Crystal record: MoTa3O8 (C2/m)

This crystal was modelled from WRu3O8 (C2/m; itself made from RuO2 by substitution) by replacing W by Mo, then replacing Ru by Ta.

The geometry is from PBEsol (VASP, 520 eV cutoff) under symmetry constraints.

Computing times, on virtual CPUs of a shared Intel Xeon server
Method | k-points | One run
PBEsol (VASP) | 6×6×7 | 2.3 min on 8 CPUs
One run is the wall time to compute the 12-atom cell from scratch, at fixed geometry with those k-points, plus any analysis of its bands, orbitals and charges, which differs between methods.

A machine-learned potential finds that this structure, once disturbed, distorts and gains at least 13 meV per atom. PBEsol often misses the gap of magnetic compounds like this one. The density of states is a broadened average over interpolated bands, and can be 20% or more from the value at the Fermi level itself. The spins were started parallel, and another order may lie lower.

The crystal is monoclinic (C2/m). Its primitive cell in extended XYZ format, in Å:
12
Lattice="-0.0215 4.9125 -2.8641 -0.0215 4.9125 2.8641 4.9309 0.0169 0" pbc="T T T"
O 1.027 3.865 -1.403
O 3.861 5.976 1.403
O 3.495 3.503 0
O 1.442 1.418 0
O 1.027 3.865 1.403
O 3.861 5.976 -1.403
O 3.446 8.424 0
O 1.393 6.339 0
Ta 2.455 2.465 -1.432
Ta 2.455 2.465 1.432
Ta -0.021 4.913 0
Mo 0 0 0

Property | PBEsol
Formation energy (eV/atom) | −2.524
Spin moment per atom (μB) | 0.14
Volume per atom (Å³) | 11.56
Density of states within 0.4 eV of E_F (states/eV per atom) | 0.37

It has no band gap in PBEsol, and the states at the Fermi level are mainly Mo d and Ta d. The machine-learned potential PET-OMat-S has no result, as it relaxes the parent to another structure.